Tetragonal Nb2IrCu from first principles

Nb2IrCu was built from Nb2IrPd (P4/mmm) by replacing Pd by Cu.

How was it computed?
r2SCAN: meta-GGA DFT (our DFT code), gave the structure
PBEsol: plane-wave DFT (our DFT code), relaxed for itself

Computing times, on virtual CPUs of a shared AMD EPYC server
Method | k-points | One run
r2SCAN (our DFT code) | 13×13×5 | 27 s on 1 CPU
PBEsol (our DFT code) | 13×13×5 | 22 s on 1 CPU
MS2 (VASP) | 13×13×5 | not given
HSE06 (our DFT code) | 11×11×4 | 30 s on 4 CPUs
One run is the wall time to compute the 4-atom cell from scratch, at fixed geometry with those k-points, plus any analysis of its bands, orbitals and charges, which differs between methods.

The plasma energy is the unscreened one, from the bands' slopes on the Fermi surface, which was sampled on a fine grid of its own, and not on the k-mesh. It is not the plasmon's energy, which is shifted by transitions between bands. Among metals that have been measured, Drude fits to optical data mostly come within 10% of such values for simple and noble metals. They are up to about 40% lower for transition metals and their compounds, and lower still for strongly correlated ones. The mean over directions is a root mean square. Spin-orbit coupling can matter with Ir: in tests on metals with 5d elements, it lowered the plasma energy by 5% typically and 17% at most. The resistivity is only the part that phonons cause in a perfect, ordered crystal, by the Boltzmann equation with harmonic phonons and no thermal expansion. In tests, half of 74 compounds measured 1.1 to 2 times r2SCAN's value, or 1.2 to 2.1 times PBEsol's, in part from their defects. A quarter measured more, carbides often several times as much, and a few about a third less than was computed. Spin-orbit coupling is left out, and can matter with Ir: in tests with Ta, W, Re, Ir and Pt, leaving it out put the resistivity 4 to 36% low. With a mean free path under about 3 nm a real metal's resistivity begins to saturate. That is left out, and may be why PBEsol puts titanium's and vanadium's about 25% high. Vanadium's is 60% high in r2SCAN, which makes its coupling too strong. The mean over directions is the inverse of the mean conductivity, and is near a polycrystal's value.

Where are the atoms?
data_Nb2IrCu
_symmetry_space_group_name_H-M 'P4/mmm'
_symmetry_Int_Tables_number 123
_cell_length_a 2.827
_cell_length_b 2.827
_cell_length_c 7.733
_cell_angle_alpha 90
_cell_angle_beta 90
_cell_angle_gamma 90
loop_
_atom_site_label
_atom_site_fract_x
_atom_site_fract_y
_atom_site_fract_z
Nb1 0 0 0.2494
Cu1 0.5 0.5 0.5
Ir1 0.5 0.5 0

What is known of its stability?
At 0 K, r2SCAN finds no imaginary vibration in a supercell of 200 atoms, though the machine-learned potential SevenNet-0 finds a vibration that is very soft or unstable.

What does the calculation predict?
Property | r2SCAN | PBEsol
Formation energy (eV/atom) | −0.217 | −0.195
Volume per atom (Å³) | 15.45 | 15.15
Resistivity from phonons at 300 K (mean over directions), in μΩ cm | 33.1 | 26.2
Drude plasma energy (mean over directions), in eV | 6.28 | 6.32

It has no band gap in r2SCAN. It has none in HSE06 either.